Relaxed structures: Cu2Te

Biaxial strain was applied to Cu2Te in the (010) plane. Positive strain is tensile. The atoms and the rest of the lattice relaxed, so that the only stress is the imposed one.

Cu2Te (Cmcm), relaxed in r2SCAN+D3(BJ):
{"group": "Cmcm", "cell": {"a": 4.072, "b": 14.184, "c": 3.961}, "sites": [["Cu", "4c", 0, 0.0502, 0.75], ["Cu", "4c", 0, 0.4449, 0.75], ["Te", "4c", 0, 0.1624, 0.25]]}

Cu2Te (Cmcm), relaxed in rVV10:
{"group": "Cmcm", "cell": {"a": 4.155, "b": 14.474, "c": 4.051}, "sites": [["Cu", "4c", 0, 0.051, 0.25], ["Cu", "4c", 0, 0.4449, 0.25], ["Te", "4c", 0, 0.1636, 0.75]]}

Cu2Te (Cmcm), relaxed in r2SCAN+D4+SOC:
{"group": "Cmcm", "cell": {"a": 4.095, "b": 14.349, "c": 3.977}, "sites": [["Cu", "4c", 0, 0.0493, 0.25], ["Cu", "4c", 0, 0.4455, 0.25], ["Te", "4c", 0, 0.16, 0.75]]}

Cu2Te (Cmcm), -2% biaxial strain in the (010) plane, relaxed in r2SCAN+D3(BJ):
{"group": "Cmcm", "cell": {"a": 3.991, "b": 14.512, "c": 3.882}, "sites": [["Cu", "4c", 0, 0.0511, 0.25], ["Cu", "4c", 0, 0.4446, 0.25], ["Te", "4c", 0, 0.1642, 0.75]]}

Cu2Te (Cmcm), -2% biaxial strain in the (010) plane, relaxed in rVV10:
{"group": "Cmcm", "cell": {"a": 4.073, "b": 14.836, "c": 3.97}, "sites": [["Cu", "4c", 0, 0.0518, 0.75], ["Cu", "4c", 0, 0.4446, 0.75], ["Te", "4c", 0, 0.1653, 0.25]]}

Cu2Te (Cmcm), -2% biaxial strain in the (010) plane, relaxed in r2SCAN+D4+SOC:
{"group": "Cmcm", "cell": {"a": 4.012, "b": 14.673, "c": 3.897}, "sites": [["Cu", "4c", 0, 0.0503, 0.25], ["Cu", "4c", 0, 0.4453, 0.25], ["Te", "4c", 0, 0.1618, 0.75]]}

Cu2Te (Cmcm), -1% biaxial strain in the (010) plane, relaxed in r2SCAN+D3(BJ):
{"group": "Cmcm", "cell": {"a": 4.032, "b": 14.339, "c": 3.922}, "sites": [["Cu", "4c", 0, 0.0506, 0.75], ["Cu", "4c", 0, 0.4448, 0.75], ["Te", "4c", 0, 0.1632, 0.25]]}

Cu2Te (Cmcm), -1% biaxial strain in the (010) plane, relaxed in rVV10:
{"group": "Cmcm", "cell": {"a": 4.114, "b": 14.645, "c": 4.011}, "sites": [["Cu", "4c", 0, 0.0515, 0.25], ["Cu", "4c", 0, 0.4447, 0.25], ["Te", "4c", 0, 0.1644, 0.75]]}

Cu2Te (Cmcm), -1% biaxial strain in the (010) plane, relaxed in r2SCAN+D4+SOC:
{"group": "Cmcm", "cell": {"a": 4.053, "b": 14.503, "c": 3.937}, "sites": [["Cu", "4c", 0, 0.0498, 0.75], ["Cu", "4c", 0, 0.4454, 0.75], ["Te", "4c", 0, 0.1609, 0.25]]}

Cu2Te (Cmcm), +1% biaxial strain in the (010) plane, relaxed in r2SCAN+D3(BJ):
{"group": "Cmcm", "cell": {"a": 4.113, "b": 14.035, "c": 4.001}, "sites": [["Cu", "4c", 0, 0.0497, 0.75], ["Cu", "4c", 0, 0.445, 0.75], ["Te", "4c", 0, 0.1616, 0.25]]}

Cu2Te (Cmcm), +1% biaxial strain in the (010) plane, relaxed in rVV10:
{"group": "Cmcm", "cell": {"a": 4.197, "b": 14.306, "c": 4.092}, "sites": [["Cu", "4c", 0, 0.0506, 0.75], ["Cu", "4c", 0, 0.445, 0.75], ["Te", "4c", 0, 0.1629, 0.25]]}

Cu2Te (Cmcm), +1% biaxial strain in the (010) plane, relaxed in r2SCAN+D4+SOC:
{"group": "Cmcm", "cell": {"a": 4.135, "b": 14.203, "c": 4.017}, "sites": [["Cu", "4c", 0, 0.0489, 0.75], ["Cu", "4c", 0, 0.4456, 0.75], ["Te", "4c", 0, 0.1592, 0.25]]}

Cu2Te (Cmcm), +2% biaxial strain in the (010) plane, relaxed in r2SCAN+D3(BJ):
{"group": "Cmcm", "cell": {"a": 4.154, "b": 13.888, "c": 4.041}, "sites": [["Cu", "4c", 0, 0.0493, 0.75], ["Cu", "4c", 0, 0.4451, 0.75], ["Te", "4c", 0, 0.1609, 0.25]]}

Cu2Te (Cmcm), +2% biaxial strain in the (010) plane, relaxed in rVV10:
{"group": "Cmcm", "cell": {"a": 4.239, "b": 14.149, "c": 4.132}, "sites": [["Cu", "4c", 0, 0.0502, 0.75], ["Cu", "4c", 0, 0.4451, 0.75], ["Te", "4c", 0, 0.1622, 0.25]]}

Cu2Te (Cmcm), +2% biaxial strain in the (010) plane, relaxed in r2SCAN+D4+SOC:
{"group": "Cmcm", "cell": {"a": 4.176, "b": 14.053, "c": 4.057}, "sites": [["Cu", "4c", 0, 0.0485, 0.75], ["Cu", "4c", 0, 0.4457, 0.75], ["Te", "4c", 0, 0.1586, 0.25]]}

Cu2Te (Cmcm), +2% biaxial strain in the (010) plane, other dimensions held, relaxed in r2SCAN+D3(BJ):
{"group": "Cmcm", "cell": {"a": 4.154, "b": 14.183, "c": 4.041}, "sites": [["Cu", "4c", 0, 0.0485, 0.75], ["Cu", "4c", 0, 0.4458, 0.75], ["Te", "4c", 0, 0.1582, 0.25]]}

Cu2Te (Cmcm), +2% biaxial strain in the (010) plane, other dimensions held, relaxed in rVV10:
{"group": "Cmcm", "cell": {"a": 4.239, "b": 14.472, "c": 4.132}, "sites": [["Cu", "4c", 0, 0.0493, 0.75], ["Cu", "4c", 0, 0.4457, 0.75], ["Te", "4c", 0, 0.1593, 0.25]]}

Cu2Te (Cmcm), +2% biaxial strain in the (010) plane, other dimensions held, relaxed in r2SCAN+D4+SOC:
{"group": "Cmcm", "cell": {"a": 4.176, "b": 14.35, "c": 4.057}, "sites": [["Cu", "4c", 0, 0.0476, 0.75], ["Cu", "4c", 0, 0.4464, 0.75], ["Te", "4c", 0, 0.1558, 0.25]]}
